Relaxed structures: Mg2PdAl

Superlattices of Mg2PdAl and Mg2NiAl were built with (0001) interfaces. Each has n planes of Pd and then n of Ni, and n was varied. Indices refer to the conventional cell of the ordered crystal (P63/mmc). Each stands free: its atoms and lattice relaxed, so the two kinds of layer share one in-plane lattice. The two pure crystals are given unstrained, in the same structure.

Mg4NiPdAl2 (P-6m2), 1 + 1 superlattice, relaxed in PBEsol:
{"group": "P-6m2", "cell": {"a": 4.324, "c": 8.482}, "sites": [["Al", "1e", "2/3", "1/3", 0], ["Al", "1f", "2/3", "1/3", 0.5], ["Mg", "2g", 0, 0, 0.3252], ["Mg", "2h", "1/3", "2/3", 0.1649], ["Ni", "1a", 0, 0, 0], ["Pd", "1d", "1/3", "2/3", 0.5]]}

Mg4NiPdAl2 (P-6m2), 1 + 1 superlattice, relaxed in HSE06:
{"group": "P-6m2", "cell": {"a": 4.335, "c": 8.533}, "sites": [["Al", "1e", "2/3", "1/3", 0], ["Al", "1f", "2/3", "1/3", 0.5], ["Mg", "2g", 0, 0, 0.3252], ["Mg", "2h", "1/3", "2/3", 0.1644], ["Ni", "1a", 0, 0, 0], ["Pd", "1d", "1/3", "2/3", 0.5]]}

Mg4NiPdAl2 (P-3m1), 2 + 2 superlattice, relaxed in PBEsol:
{"group": "P-3m1", "cell": {"a": 4.321, "c": 17.001}, "sites": [["Al", "2c", 0, 0, 0.1229], ["Al", "2c", 0, 0, 0.3727], ["Mg", "2d", "1/3", "2/3", 0.039], ["Mg", "2d", "1/3", "2/3", 0.2054], ["Mg", "2d", "1/3", "2/3", 0.5416], ["Mg", "2d", "1/3", "2/3", 0.714], ["Ni", "2d", "1/3", "2/3", 0.8767], ["Pd", "2d", "1/3", "2/3", 0.3733]]}

Mg4NiPdAl2 (P-3m1), 2 + 2 superlattice, relaxed in HSE06:
{"group": "P-3m1", "cell": {"a": 4.333, "c": 17.099}, "sites": [["Al", "2c", 0, 0, 0.1228], ["Al", "2c", 0, 0, 0.3726], ["Mg", "2d", "1/3", "2/3", 0.0392], ["Mg", "2d", "1/3", "2/3", 0.2052], ["Mg", "2d", "1/3", "2/3", 0.5419], ["Mg", "2d", "1/3", "2/3", 0.7138], ["Ni", "2d", "1/3", "2/3", 0.8767], ["Pd", "2d", "1/3", "2/3", 0.3732]]}

Mg4NiPdAl2 (P-6m2), 3 + 3 superlattice, relaxed in r2SCAN:
{"group": "P-6m2", "cell": {"a": 4.336, "c": 25.543}, "sites": [["Al", "1e", "2/3", "1/3", 0], ["Al", "1f", "2/3", "1/3", 0.5], ["Al", "2i", "2/3", "1/3", 0.1636], ["Al", "2i", "2/3", "1/3", 0.3302], ["Mg", "2g", 0, 0, 0.0553], ["Mg", "2g", 0, 0, 0.2726], ["Mg", "2g", 0, 0, 0.387], ["Mg", "2h", "1/3", "2/3", 0.108], ["Mg", "2h", "1/3", "2/3", 0.2182], ["Mg", "2h", "1/3", "2/3", 0.4432], ["Ni", "1c", "1/3", "2/3", 0], ["Ni", "2g", 0, 0, 0.164], ["Pd", "1b", 0, 0, 0.5], ["Pd", "2h", "1/3", "2/3", 0.3307]]}

Mg4NiPdAl2 (P-6m2), 3 + 3 superlattice, relaxed in PBEsol:
{"group": "P-6m2", "cell": {"a": 4.328, "c": 25.402}, "sites": [["Al", "1e", "2/3", "1/3", 0], ["Al", "1f", "2/3", "1/3", 0.5], ["Al", "2i", "2/3", "1/3", 0.1637], ["Al", "2i", "2/3", "1/3", 0.3303], ["Mg", "2g", 0, 0, 0.0557], ["Mg", "2g", 0, 0, 0.2724], ["Mg", "2g", 0, 0, 0.3875], ["Mg", "2h", "1/3", "2/3", 0.1078], ["Mg", "2h", "1/3", "2/3", 0.2187], ["Mg", "2h", "1/3", "2/3", 0.4428], ["Ni", "1c", "1/3", "2/3", 0], ["Ni", "2g", 0, 0, 0.1641], ["Pd", "1b", 0, 0, 0.5], ["Pd", "2h", "1/3", "2/3", 0.3308]]}

Mg4NiPdAl2 (P-6m2), 3 + 3 superlattice, relaxed in HSE06:
{"group": "P-6m2", "cell": {"a": 4.341, "c": 25.537}, "sites": [["Al", "1e", "2/3", "1/3", 0], ["Al", "1f", "2/3", "1/3", 0.5], ["Al", "2i", "2/3", "1/3", 0.1635], ["Al", "2i", "2/3", "1/3", 0.3301], ["Mg", "2g", 0, 0, 0.0555], ["Mg", "2g", 0, 0, 0.2724], ["Mg", "2g", 0, 0, 0.3872], ["Mg", "2h", "1/3", "2/3", 0.1078], ["Mg", "2h", "1/3", "2/3", 0.2184], ["Mg", "2h", "1/3", "2/3", 0.443], ["Ni", "1c", "1/3", "2/3", 0], ["Ni", "2g", 0, 0, 0.1639], ["Pd", "1b", 0, 0, 0.5], ["Pd", "2h", "1/3", "2/3", 0.3306]]}

Mg2NiAl (P63/mmc), relaxed in PBEsol:
{"group": "P6_3/mmc", "cell": {"a": 4.253, "c": 8.413}, "sites": [["Al", "2b", 0, 0, 0.25], ["Mg", "4f", "1/3", "2/3", 0.5806], ["Ni", "2c", "1/3", "2/3", 0.25]]}

Mg2NiAl (P63/mmc), relaxed in HSE06:
{"group": "P6_3/mmc", "cell": {"a": 4.262, "c": 8.46}, "sites": [["Al", "2b", 0, 0, 0.25], ["Mg", "4f", "1/3", "2/3", 0.581], ["Ni", "2c", "1/3", "2/3", 0.25]]}
